Sn10SSeTe8 (C2/m)

Sn10SSeTe8 was built from Pb10SSeTe8 (C2/m; itself made from Pb5SeTe4 by substitution) by replacing Pb by Sn.

Method
PBEsol: plane-wave DFT (GPAW), gave the structure
PET-OMat-S: machine-learned potential, relaxed for itself

Computing times, on virtual CPUs of a shared Intel Xeon server
Method | k-points | One run
PBEsol (GPAW) | 7×4×7 | 37 min on 8 CPUs
PET-OMat-S | n/a | under 1 s on 1 CPU
One run is the wall time to compute the 20-atom cell from scratch, at fixed geometry with those k-points, plus any analysis of its bands, orbitals and charges, which differs between methods.

A machine-learned potential finds that this structure, once disturbed, distorts and gains at least 11 meV per atom. The formation energy's elemental references include the S8 molecule.

Properties
Method | Formation energy (eV/atom) | Volume per atom (Å³) | Bulk modulus (GPa)
PBEsol | −0.293 | 29.73 | n/a
PET-OMat-S | −0.304 | 31.65 | 37

It has no band gap in PBEsol.

Stability
At 0 K, PET-OMat-S finds it unstable, with imaginary vibration at the zone centre (down to 83i cm⁻¹).

Structure
The crystal is monoclinic (C2/m). Its primitive cell in extended XYZ format, in Å:
20
Lattice="0 4.3867 0 -1.2083 0 8.6842 15.6152 -2.1933 -0.0407" pbc="T T T"
S 0 2.193 0
Se -0.604 2.193 4.342
Te 2.755 0 2.595
Te 5.474 2.193 5.187
Te 8.933 0 3.457
Te 11.652 2.193 6.048
Te 2.163 0 6.94
Te 6.038 2.193 0.838
Te 8.368 0 7.806
Te 12.244 2.193 1.703
Sn 8.553 2.193 5.619
Sn 2.31 2.193 4.749
Sn 5.854 0 3.025
Sn 12.097 0 3.895
Sn -0.908 0 6.567
Sn 9.135 2.193 1.266
Sn 2.826 2.193 0.393
Sn 5.272 0 7.377
Sn 11.581 0 8.251
Sn 15.315 2.193 2.077